Sr4Cu4Si7Ge (Cm)

Sr4Cu4Si7Ge was modelled from SrPdSi2 (Cmcm) by replacing Pd by Cu, then replacing 12.5% of the Si by Ge in an ordered pattern.

Method
PBEsol: plane-wave DFT, gave the structure
HSE06: hybrid DFT, at the PBEsol geometry
PET-MAD-S 1.6: machine-learned potential, relaxed for itself
r2SCAN: meta-GGA DFT, relaxed for itself

Computing times, on virtual CPUs of a shared AMD EPYC server
Method | k-points | One run
PBEsol | 5×5×4 | 1.7 min on 1 CPU
r2SCAN | 5×5×4 | 97 s on 1 CPU
HSE06 | 5×5×4 | 2.1 min on 6 CPUs
HSE12s | 5×5×4 | 2.2 min on 6 CPUs
PET-MAD-S 1.6 | n/a | under 1 s on 1 CPU
One run is the wall time to compute the 16-atom cell from scratch, at fixed geometry with those k-points, plus any analysis of its bands, orbitals and charges, which differs between methods.

HSE06 tends to make a metal's bands too wide and its moments too large, so a GGA is often nearer to measurement. The density of states is a broadened average over interpolated bands, and can be 20% or more from the value at the Fermi level itself.

Structure
Monoclinic, Cm (No. 8), with a = 8.567 Å, b = 8.052 Å, c = 8.969 Å, β = 103.9°
Ge 2a (0.355, 0, 0.922)
Si 2a (0.856, 0, 0.926), 4b (0.395, 0.254, 0.078), 2a (0.996, 0, 0.503), 2a (0.503, 0, 0.502), 4b (0.251, 0.253, 0.497)
Sr 2a (0.180, 0, 0.215), 2a (0.677, 0, 0.212), 4b (0.072, 0.250, 0.787)
Cu 2a (0.284, 0, 0.639), 2a (0.787, 0, 0.651), 4b (0.464, 0.251, 0.353)

Properties
Property | Method and value
Formation energy (eV/atom) | PBEsol gives −0.418, PET-MAD-S 1.6 gives −0.420, r2SCAN gives −0.395
Volume per atom (Å³) | PBEsol gives 18.77, PET-MAD-S 1.6 gives 19.30, r2SCAN gives 19.39
Bulk modulus (GPa) | PET-MAD-S 1.6 gives 70, r2SCAN gives 75
Density of states within 0.4 eV of E_F (states/eV per atom) | PBEsol gives 0.35, HSE06 gives 0.27, r2SCAN gives 0.27

It has no band gap in PBEsol. It has none in HSE06 or HSE12s either.

Stability
At 0 K, r2SCAN finds no imaginary vibration at the zone centre.